Relaxed structures: In4Se3S2

In In4Se3S2, one In atom in 12 (next to 3 S and 3 Se) was replaced by Si, Zn or Ge. All runs used one cell of 27 atoms, in which the atoms and the lattice relaxed.

In4Se3S2 (C2/m), relaxed in r2SCAN:
{"group": "C2/m", "cell": {"a": 13.403, "b": 3.941, "c": 9.855, "beta": 120.79}, "sites": [["In", "4i", 0.0994, 0.5, 0.8924], ["In", "4i", 0.207, 0, 0.3177], ["S", "4i", 0.1139, 0.5, 0.3887], ["Se", "2a", 0, 0, 0], ["Se", "4i", 0.1948, 0, 0.7934]]}

In4Se3S2 (C2/m), relaxed in PBEsol:
{"group": "C2/m", "cell": {"a": 13.279, "b": 3.923, "c": 9.767, "beta": 120.96}, "sites": [["In", "4i", 0.1018, 0.5, 0.8956], ["In", "4i", 0.2042, 0, 0.3176], ["S", "4i", 0.1112, 0.5, 0.3899], ["Se", "2a", 0, 0, 0], ["Se", "4i", 0.1945, 0, 0.7919]]}

In4Se3S2 (C2/m), relaxed in HSE06:
{"group": "C2/m", "cell": {"a": 13.428, "b": 3.922, "c": 9.87, "beta": 120.55}, "sites": [["In", "4i", 0.0992, 0.5, 0.8933], ["In", "4i", 0.2087, 0, 0.3187], ["S", "4i", 0.116, 0.5, 0.3876], ["Se", "2a", 0, 0, 0], ["Se", "4i", 0.1949, 0, 0.7941]]}

In4Se3S2 (C2/m), relaxed in HSEsol:
{"group": "C2/m", "cell": {"a": 13.247, "b": 3.889, "c": 9.741, "beta": 120.64}, "sites": [["In", "4i", 0.0999, 0.5, 0.8935], ["In", "4i", 0.2067, 0, 0.318], ["S", "4i", 0.1138, 0.5, 0.3889], ["Se", "2a", 0, 0, 0], ["Se", "4i", 0.1949, 0, 0.7933]]}

Si substituting for In (next to 3 S and 3 Se) in In4Se3S2 (C2/m), 1 in 12, relaxed in r2SCAN:
27
Lattice="-6.7209 -5.8887 -0.0174 -6.7209 5.8887 -0.0174 5.1324 0 -8.4239" pbc="T T T"
Se -1.611 -1.984 -8.437
Se -1.611 1.984 -8.437
In -3.484 -3.919 -7.581
In -3.484 3.919 -7.581
In -3.49 0 -7.489
Se -5.197 -2.025 -6.708
Se 1.509 0 -6.698
Se -5.197 2.025 -6.708
In -0.381 -2.002 -5.755
In -0.381 2.002 -5.755
Si -7.323 0 -5.582
S -1.996 -4.113 -5.209
S -1.994 0 -5.156
S -1.996 4.113 -5.209
S -6.395 0 -3.499
S -6.26 -3.894 -3.294
S -6.26 3.894 -3.294
In -7.915 -1.973 -2.668
In -1.097 0 -2.659
In -7.915 1.973 -2.668
Se -3.035 -1.993 -1.796
Se -9.803 0 -1.754
Se -3.035 1.993 -1.796
In -4.803 0 -0.892
In -4.836 -3.928 -0.849
In -4.836 3.928 -0.849
Se -0.063 0 -0.063

Si substituting for In (next to 3 S and 3 Se) in In4Se3S2 (C2/m), 1 in 12, relaxed in PBEsol:
27
Lattice="-6.6531 -5.8551 -0.0231 -6.6531 5.8551 -0.0231 5.0732 0 -8.2875" pbc="T T T"
Se -1.605 -1.954 -8.309
Se 5.045 0 -8.264
Se -1.605 1.954 -8.309
In -3.494 -3.88 -7.467
In -3.494 3.88 -7.467
In -3.476 0 -7.407
Se -5.202 -1.959 -6.558
Se 1.444 0 -6.59
Se -5.202 1.959 -6.558
In -0.441 -1.969 -5.668
In -0.441 1.969 -5.668
Si -7.231 0 -5.582
S -1.993 -4.108 -5.131
S -1.993 4.108 -5.131
S -2.056 0 -5.042
S -6.237 0 -3.502
S -6.149 -3.882 -3.253
S -6.149 3.882 -3.253
In -7.775 -1.946 -2.653
In -7.775 1.946 -2.653
In -1.06 0 -2.585
Se -3.005 -1.983 -1.779
Se -3.005 1.983 -1.779
Se -9.672 0 -1.749
In -4.755 0 -0.902
In -4.776 -3.911 -0.826
In -4.776 3.911 -0.826

Si substituting for In (next to 3 S and 3 Se) in In4Se3S2 (C2/m), 1 in 12, relaxed in HSE06:
27
Lattice="-6.7478 -5.8717 -0.0314 -6.7478 5.8717 -0.0314 5.1354 0 -8.4326" pbc="T T T"
Se -1.641 -1.999 -8.458
Se -1.641 1.999 -8.458
In -3.509 -3.911 -7.612
In -3.509 3.911 -7.612
In -3.518 0 -7.527
Se -5.229 -2.047 -6.746
Se 1.526 0 -6.707
Se -5.229 2.047 -6.746
In -0.383 -2.008 -5.759
In -0.383 2.008 -5.759
Si -7.347 0 -5.622
S -1.998 -4.091 -5.235
S -1.957 0 -5.171
S -1.998 4.091 -5.235
S -6.493 0 -3.501
S -6.315 -3.867 -3.312
S -6.315 3.867 -3.312
In -7.978 -1.971 -2.698
In -1.085 0 -2.68
In -7.978 1.971 -2.698
Se -3.028 -2.007 -1.794
Se -9.885 0 -1.778
Se -3.028 2.007 -1.794
In -4.823 0 -0.904
In -4.859 -3.907 -0.838
In -4.859 3.907 -0.838
Se -0.084 0 -0.083

Si substituting for In (next to 3 S and 3 Se) in In4Se3S2 (C2/m), 1 in 12, relaxed in HSEsol:
27
Lattice="-6.6474 -5.8119 -0.031 -6.6474 5.8119 -0.031 5.059 0 -8.3135" pbc="T T T"
Se -1.617 -1.963 -8.34
Se -1.617 1.963 -8.34
In -3.468 -3.865 -7.495
In -3.468 3.865 -7.495
In -3.472 0 -7.423
Se -5.167 -1.997 -6.631
Se 1.474 0 -6.607
Se -5.167 1.997 -6.631
In -0.407 -1.976 -5.684
In -0.407 1.976 -5.684
Si -7.219 0 -5.574
S -1.982 -4.055 -5.156
S -1.982 4.055 -5.156
S -1.986 0 -5.09
S -6.328 0 -3.47
S -6.193 -3.84 -3.27
S -6.193 3.84 -3.27
In -7.827 -1.943 -2.662
In -7.827 1.943 -2.662
In -1.077 0 -2.625
Se -2.991 -1.977 -1.775
Se -9.708 0 -1.76
Se -2.991 1.977 -1.775
In -4.754 0 -0.899
In -4.784 -3.873 -0.834
In -4.784 3.873 -0.834
Se -0.064 0 -0.051

Zn substituting for In (next to 3 S and 3 Se) in In4Se3S2 (C2/m), 1 in 12, relaxed in r2SCAN:
27
Lattice="-6.6759 -5.9068 -0.0199 -6.6759 5.9068 -0.0199 5.0947 0 -8.3538" pbc="T T T"
Se -8.22 0 -8.329
In -3.473 -3.911 -7.486
In -3.473 3.911 -7.486
In -3.465 0 -7.448
Se -5.213 -1.991 -6.66
Se 1.489 0 -6.662
Se -5.213 1.991 -6.66
In -0.405 -1.976 -5.722
In -0.405 1.976 -5.722
Zn -7.531 0 -5.518
S -2.055 -3.93 -5.162
S -2.055 3.93 -5.162
S -2.014 0 -5.116
S -6.261 0 -3.415
S -6.167 -3.935 -3.269
S -6.167 3.935 -3.269
In -7.797 -1.969 -2.701
In -7.797 1.969 -2.701
In -1.08 0 -2.619
Se -2.992 -1.986 -1.757
Se -9.711 0 -1.762
Se -2.992 1.986 -1.757
In -4.799 0 -1.004
In -4.782 -3.949 -0.847
In -4.782 3.949 -0.847
Se -6.668 -1.977 -0.038
Se -6.668 1.977 -0.038

Zn substituting for In (next to 3 S and 3 Se) in In4Se3S2 (C2/m), 1 in 12, relaxed in PBEsol:
27
Lattice="-6.6155 -5.859 -0.0226 -6.6155 5.859 -0.0226 5.045 0 -8.2688" pbc="T T T"
Se -8.153 0 -8.237
In -3.47 -3.873 -7.414
In -3.45 0 -7.403
In -3.47 3.873 -7.414
Se -5.201 -1.939 -6.559
Se 1.428 0 -6.595
Se -5.201 1.939 -6.559
In -0.459 -1.956 -5.66
In -0.459 1.956 -5.66
Zn -7.345 0 -5.556
S -2.039 -3.94 -5.11
S -2.039 3.94 -5.11
S -2.062 0 -5.044
S -6.138 0 -3.388
S -6.082 -3.908 -3.249
S -6.082 3.908 -3.249
In -7.693 -1.943 -2.691
In -7.693 1.943 -2.691
In -1.051 0 -2.577
Se -9.607 0 -1.756
Se -2.972 -1.97 -1.747
Se -2.972 1.97 -1.747
In -4.75 0 -0.985
In -4.734 -3.92 -0.824
In -4.734 3.92 -0.824
Se -6.612 -1.95 -0.04
Se -6.612 1.95 -0.04

Zn substituting for In (next to 3 S and 3 Se) in In4Se3S2 (C2/m), 1 in 12, relaxed in HSE06:
27
Lattice="-6.6935 -5.8951 -0.0322 -6.6935 5.8951 -0.0322 5.0928 0 -8.3694" pbc="T T T"
Se -8.267 0 -8.383
In -3.486 -3.9 -7.527
In -3.485 0 -7.493
In -3.486 3.9 -7.527
Se -5.238 -2.014 -6.709
Se 1.526 0 -6.666
Se -5.238 2.014 -6.709
In -0.395 -1.975 -5.734
In -0.395 1.975 -5.734
Zn -7.612 0 -5.516
S -2.071 -3.888 -5.191
S -2.071 3.888 -5.191
S -1.973 0 -5.135
S -6.348 0 -3.433
S -6.208 -3.917 -3.283
S -6.208 3.917 -3.283
In -7.842 -1.973 -2.725
In -7.842 1.973 -2.725
In -1.072 0 -2.648
Se -2.979 -1.997 -1.756
Se -9.778 0 -1.794
Se -2.979 1.997 -1.756
In -4.8 0 -0.99
In -4.798 -3.936 -0.846
In -4.798 3.936 -0.846
Se -6.684 -1.991 -0.051
Se -6.684 1.991 -0.051

Zn substituting for In (next to 3 S and 3 Se) in In4Se3S2 (C2/m), 1 in 12, relaxed in HSEsol:
27
Lattice="-6.5908 -5.8264 -0.0366 -6.5908 5.8264 -0.0366 5.0086 0 -8.25" pbc="T T T"
Se -8.141 0 -8.265
In -3.456 -3.856 -7.406
In -3.443 0 -7.391
In -3.456 3.856 -7.406
Se -5.185 -1.947 -6.589
Se 1.435 0 -6.583
Se -5.185 1.947 -6.589
In -0.443 -1.947 -5.654
In -0.443 1.947 -5.654
Zn -7.353 0 -5.539
S -2.037 -3.892 -5.107
S -2.025 0 -5.051
S -2.037 3.892 -5.107
S -6.162 0 -3.383
S -6.091 -3.881 -3.257
S -6.091 3.881 -3.257
In -7.694 -1.937 -2.703
In -7.694 1.937 -2.703
In -1.063 0 -2.591
Se -9.591 0 -1.771
Se -2.958 -1.96 -1.739
Se -2.958 1.96 -1.739
In -4.74 0 -1
In -4.722 -3.894 -0.842
In -4.722 3.894 -0.842
Se -6.587 -1.949 -0.053
Se -6.587 1.949 -0.053

Ge substituting for In (next to 3 S and 3 Se) in In4Se3S2 (C2/m), 1 in 12, relaxed in r2SCAN:
27
Lattice="-6.7038 -5.9159 -0.0023 -6.7038 5.9159 -0.0023 5.1382 0 -8.4442" pbc="T T T"
Se -1.578 -1.999 -8.437
Se -1.578 1.999 -8.437
In -3.442 -3.959 -7.56
In -3.442 3.959 -7.56
In -3.47 0 -7.514
Se -5.158 -2.062 -6.735
Se 1.523 0 -6.703
Se -5.158 2.062 -6.735
In -0.395 -2.007 -5.764
In -0.395 2.007 -5.764
Ge -7.208 0 -5.655
S -2.025 -4.017 -5.191
S -1.99 0 -5.17
S -2.025 4.017 -5.191
S -6.236 -3.921 -3.283
S -6.338 0 -3.323
S -6.236 3.921 -3.283
In -7.891 -1.984 -2.666
In -1.1 0 -2.682
In -7.891 1.984 -2.666
Se -3.017 -1.988 -1.763
Se -3.017 1.988 -1.763
Se -9.789 0 -1.738
In -4.823 -3.937 -0.857
In -4.814 0 -0.909
In -4.823 3.937 -0.857
Se -0.045 0 -0.071

Ge substituting for In (next to 3 S and 3 Se) in In4Se3S2 (C2/m), 1 in 12, relaxed in PBEsol:
27
Lattice="-6.6405 -5.8776 -0.0006 -6.6405 5.8776 -0.0006 5.0918 0 -8.3477" pbc="T T T"
Se -1.562 -1.973 -8.341
Se -1.562 1.973 -8.341
In -3.435 -3.928 -7.482
In -3.445 0 -7.457
In -3.435 3.928 -7.482
Se -5.132 -2.016 -6.621
Se 1.471 0 -6.624
Se -5.132 2.016 -6.621
In -0.439 -1.985 -5.696
In -0.439 1.985 -5.696
Ge -7.122 0 -5.649
S -2.025 -4.004 -5.128
S -2.032 0 -5.096
S -2.025 4.004 -5.128
S -6.141 -3.907 -3.25
S -6.195 0 -3.295
S -6.141 3.907 -3.25
In -7.767 -1.959 -2.646
In -1.074 0 -2.634
In -7.767 1.959 -2.646
Se -2.992 -1.969 -1.745
Se -9.671 0 -1.729
Se -2.992 1.969 -1.745
In -4.768 0 -0.898
In -4.764 -3.916 -0.829
In -4.764 3.916 -0.829
Se -0.021 0 -0.024

Ge substituting for In (next to 3 S and 3 Se) in In4Se3S2 (C2/m), 1 in 12, relaxed in HSE06:
27
Lattice="-6.7395 -5.9007 -0.025 -6.7395 5.9007 -0.025 5.1369 0 -8.457" pbc="T T T"
Se -1.617 -2.026 -8.473
Se -1.617 2.026 -8.473
In -3.478 -3.943 -7.604
In -3.516 0 -7.568
In -3.478 3.943 -7.604
Se -5.229 -2.093 -6.788
Se -5.229 2.093 -6.788
Se 1.562 0 -6.703
In -0.388 -2.01 -5.776
In -0.388 2.01 -5.776
Ge -7.272 0 -5.698
S -2.036 -3.988 -5.235
S -1.936 0 -5.174
S -2.036 3.988 -5.235
S -6.489 0 -3.366
S -6.296 -3.882 -3.305
S -6.296 3.882 -3.305
In -7.983 -1.987 -2.712
In -1.065 0 -2.708
In -7.983 1.987 -2.712
Se -3.006 -2.018 -1.768
Se -9.918 0 -1.789
Se -3.006 2.018 -1.768
In -4.857 -3.913 -0.857
In -4.831 0 -0.911
In -4.857 3.913 -0.857
Se -0.067 0 -0.097

Ge substituting for In (next to 3 S and 3 Se) in In4Se3S2 (C2/m), 1 in 12, relaxed in HSEsol:
27
Lattice="-6.6282 -5.8398 -0.0169 -6.6282 5.8398 -0.0169 5.0618 0 -8.3397" pbc="T T T"
Se -1.582 -1.979 -8.348
Se -1.582 1.979 -8.348
In -3.425 -3.904 -7.486
In -3.451 0 -7.453
In -3.425 3.904 -7.486
Se -5.129 -2.036 -6.665
Se -5.129 2.036 -6.665
Se 1.496 0 -6.615
In -0.413 -1.98 -5.698
In -0.413 1.98 -5.698
Ge -7.131 0 -5.632
S -2.017 -3.963 -5.141
S -1.977 0 -5.105
S -2.017 3.963 -5.141
S -6.165 -3.865 -3.263
S -6.279 0 -3.314
S -6.165 3.865 -3.263
In -7.804 -1.957 -2.661
In -1.074 0 -2.654
In -7.804 1.957 -2.661
Se -2.974 -1.972 -1.745
Se -9.696 0 -1.75
Se -2.974 1.972 -1.745
In -4.758 0 -0.905
In -4.768 -3.883 -0.845
In -4.768 3.883 -0.845
Se -0.046 0 -0.065
